Relaxed structures: SiGe

Biaxial strain was applied to SiGe in the (001) plane. Positive strain is tensile. Indices refer to the conventional cell of the ordered crystal (Fmmm). On the tetragonal axes of the simpler crystal in which Si and Ge aren't told apart, (001) is of the type {110}. The atoms and the rest of the lattice relaxed, so that the only stress is the imposed one.

SiGe (Fmmm), relaxed in r2SCAN (VASP):
{"group": "Fmmm", "cell": {"a": 3.916, "b": 9.496, "c": 9.708}, "sites": [["Ge", "8i", 0, 0, 0.1762], ["Si", "8h", 0, 0.1812, 0]]}

SiGe (Fmmm), relaxed in AM05 (VASP):
{"group": "Fmmm", "cell": {"a": 3.925, "b": 9.516, "c": 9.759}, "sites": [["Ge", "8i", 0, 0, 0.1758], ["Si", "8h", 0, 0.1813, 0]]}

SiGe (Fmmm), -0.5% biaxial strain in the (001) plane, relaxed in r2SCAN (VASP):
{"group": "Fmmm", "cell": {"a": 3.896, "b": 9.449, "c": 9.742}, "sites": [["Ge", "8i", 0, 0, 0.1762], ["Si", "8h", 0, 0.1809, 0]]}

SiGe (Fmmm), -0.5% biaxial strain in the (001) plane, relaxed in PBEsol (Quantum ESPRESSO):
{"group": "Fmmm", "cell": {"a": 3.893, "b": 9.439, "c": 9.749}, "sites": [["Ge", "8i", 0, 0, 0.1762], ["Si", "8h", 0, 0.1807, 0]]}

SiGe (Fmmm), -0.5% biaxial strain in the (001) plane, relaxed in AM05 (VASP):
{"group": "Fmmm", "cell": {"a": 3.905, "b": 9.469, "c": 9.794}, "sites": [["Ge", "8i", 0, 0, 0.1759], ["Si", "8h", 0, 0.181, 0]]}

SiGe (Fmmm), -1% biaxial strain in the (001) plane, relaxed in r2SCAN (VASP):
{"group": "Fmmm", "cell": {"a": 3.877, "b": 9.401, "c": 9.777}, "sites": [["Ge", "8i", 0, 0, 0.1763], ["Si", "8h", 0, 0.1806, 0]]}

SiGe (Fmmm), -1% biaxial strain in the (001) plane, relaxed in PBEsol (Quantum ESPRESSO):
{"group": "Fmmm", "cell": {"a": 3.873, "b": 9.391, "c": 9.787}, "sites": [["Ge", "8i", 0, 0, 0.1763], ["Si", "8h", 0, 0.1804, 0]]}

SiGe (Fmmm), -1% biaxial strain in the (001) plane, relaxed in AM05 (VASP):
{"group": "Fmmm", "cell": {"a": 3.886, "b": 9.422, "c": 9.834}, "sites": [["Ge", "8i", 0, 0, 0.1759], ["Si", "8h", 0, 0.1806, 0]]}

SiGe (Fmmm), -1.5% biaxial strain in the (001) plane, relaxed in r2SCAN (VASP):
{"group": "Fmmm", "cell": {"a": 3.857, "b": 9.354, "c": 9.814}, "sites": [["Ge", "8i", 0, 0, 0.1763], ["Si", "8h", 0, 0.1802, 0]]}

SiGe (Fmmm), -1.5% biaxial strain in the (001) plane, relaxed in PBEsol (Quantum ESPRESSO):
{"group": "Fmmm", "cell": {"a": 3.854, "b": 9.344, "c": 9.824}, "sites": [["Ge", "8i", 0, 0, 0.1763], ["Si", "8h", 0, 0.18, 0]]}

SiGe (Fmmm), -1.5% biaxial strain in the (001) plane, relaxed in AM05 (VASP):
{"group": "Fmmm", "cell": {"a": 3.866, "b": 9.374, "c": 9.871}, "sites": [["Ge", "8i", 0, 0, 0.176], ["Si", "8h", 0, 0.1803, 0]]}

SiGe (Fmmm), -1.5% biaxial strain in the (001) plane, other dimensions held, relaxed in r2SCAN (VASP):
{"group": "Fmmm", "cell": {"a": 3.857, "b": 9.354, "c": 9.708}, "sites": [["Ge", "8i", 0, 0, 0.1764], ["Si", "8h", 0, 0.1807, 0]]}

SiGe (Fmmm), -1.5% biaxial strain in the (001) plane, other dimensions held, relaxed in PBEsol (Quantum ESPRESSO):
{"group": "Fmmm", "cell": {"a": 3.854, "b": 9.344, "c": 9.706}, "sites": [["Ge", "8i", 0, 0, 0.1764], ["Si", "8h", 0, 0.1805, 0]]}

SiGe (Fmmm), -1.5% biaxial strain in the (001) plane, other dimensions held, relaxed in AM05 (VASP):
{"group": "Fmmm", "cell": {"a": 3.866, "b": 9.374, "c": 9.758}, "sites": [["Ge", "8i", 0, 0, 0.176], ["Si", "8h", 0, 0.1808, 0]]}
